Relaxed structures: SrSi2

Films of SrSi2 with (001) faces were cut to different thicknesses. Each has the bulk's composition, and bare surfaces. The in-plane lattice was held at the bulk's, and all atoms relaxed.

SrSi2 (P4332), relaxed in r2SCAN+D4:
{"group": "P4_332", "cell": {"a": 6.517}, "sites": [["Si", "8c", 0.0784, 0.5784, 0.9216], ["Sr", "4a", 0.125, 0.125, 0.125]]}

The (001) surface of SrSi2 (P4332), 4.9 Å film, relaxed in r2SCAN+D4:
9
Lattice="6.5173 0 0 0 6.5173 0 0 0 16.8647" pbc="T T F"
Si 2.723 0.72 6.673
Sr 5.45 5.576 6.812
Si 4.451 2.177 7.274
Si 2.148 5.367 7.922
Sr 0.906 2.535 8.432
Si 3.738 3.777 8.943
Si 0.548 6.081 9.591
Sr 3.947 0.562 10.052
Si 5.608 4.352 10.191

The (001) surface of SrSi2 (P4332), 6.5 Å film, relaxed in r2SCAN:
12
Lattice="6.5393 0 0 0 6.5393 0 0 0 18.4865" pbc="T T F"
Si 2.694 0.675 6.649
Sr 5.604 5.75 6.743
Si 4.449 2.132 7.195
Si 2.193 5.405 8.037
Sr 0.816 2.56 8.415
Si 3.862 3.801 8.784
Si 0.592 6.008 9.703
Sr 4.085 0.71 10.071
Si 5.463 4.404 10.449
Si 1.179 1.137 11.291
Sr 2.334 4.059 11.743
Si 5.964 2.594 11.838

The (001) surface of SrSi2 (P4332), 6.5 Å film, relaxed in r2SCAN+D4:
12
Lattice="6.5173 0 0 0 6.5173 0 0 0 18.4865" pbc="T T F"
Si 2.691 0.678 6.641
Sr 5.584 5.719 6.737
Si 4.439 2.14 7.185
Si 2.183 5.394 8.035
Sr 0.815 2.548 8.423
Si 3.84 3.788 8.791
Si 0.582 5.988 9.696
Sr 4.074 0.711 10.064
Si 5.442 4.382 10.452
Si 1.18 1.119 11.301
Sr 2.325 4.056 11.75
Si 5.949 2.581 11.846

The (001) surface of SrSi2 (P4332), 8.1 Å film, relaxed in r2SCAN:
15
Lattice="6.5393 0 0 0 6.5393 0 0 0 20.1083" pbc="T T F"
Si 3.077 0.558 6.608
Sr 5.606 5.452 6.801
Si 4.415 2.371 7.118
Si 2.073 5.498 8.043
Sr 0.981 2.422 8.259
Si 3.677 3.858 8.859
Si 0.474 6.047 9.733
Sr 4.078 0.826 10.054
Si 5.397 4.431 10.375
Si 1.046 1.227 11.249
Sr 2.482 3.924 11.849
Si 5.945 2.831 12.066
Si 2.534 0.49 12.99
Sr 5.992 5.837 13.308
Si 4.346 1.827 13.5

The (001) surface of SrSi2 (P4332), 8.1 Å film, relaxed in r2SCAN+D4:
15
Lattice="6.5173 0 0 0 6.5173 0 0 0 20.1083" pbc="T T F"
Si 3.045 0.561 6.601
Sr 5.588 5.449 6.794
Si 4.407 2.353 7.122
Si 2.072 5.476 8.043
Sr 0.97 2.419 8.265
Si 3.672 3.839 8.859
Si 0.477 6.022 9.73
Sr 4.066 0.822 10.054
Si 5.384 4.411 10.378
Si 1.049 1.216 11.25
Sr 2.469 3.918 11.843
Si 5.93 2.816 12.065
Si 2.535 0.481 12.987
Sr 5.956 5.817 13.314
Si 4.327 1.843 13.507

The (001) surface of SrSi2 (P4332), 9.7 Å film, relaxed in r2SCAN:
18
Lattice="6.5393 0 0 0 6.5393 0 0 0 21.7301" pbc="T T F"
Si 2.804 0.627 6.592
Sr 5.624 5.683 6.759
Si 4.488 2.172 7.148
Si 2.176 5.404 8.009
Sr 0.913 2.471 8.342
Si 3.827 3.765 8.785
Si 0.577 5.999 9.728
Sr 4.064 0.734 9.999
Si 5.47 4.398 10.378
Si 1.069 1.129 11.352
Sr 2.475 4.004 11.731
Si 5.963 2.729 12.002
Si 2.712 0.495 12.945
Sr 5.626 5.74 13.388
Si 4.363 2.134 13.721
Si 2.052 5.442 14.582
Sr 0.915 2.413 14.971
Si 3.736 3.897 15.138

The (001) surface of SrSi2 (P4332), 9.7 Å film, relaxed in r2SCAN+D4:
18
Lattice="6.5173 0 0 0 6.5173 0 0 0 21.7301" pbc="T T F"
Si 2.789 0.628 6.593
Sr 5.607 5.66 6.757
Si 4.474 2.169 7.149
Si 2.169 5.385 8.013
Sr 0.906 2.464 8.35
Si 3.812 3.749 8.793
Si 0.574 5.978 9.728
Sr 4.051 0.731 9.998
Si 5.45 4.383 10.382
Si 1.067 1.125 11.348
Sr 2.466 3.99 11.732
Si 5.943 2.719 12.002
Si 2.706 0.491 12.937
Sr 5.611 5.723 13.38
Si 4.348 2.127 13.718
Si 2.043 5.427 14.581
Sr 0.91 2.401 14.973
Si 3.728 3.887 15.137
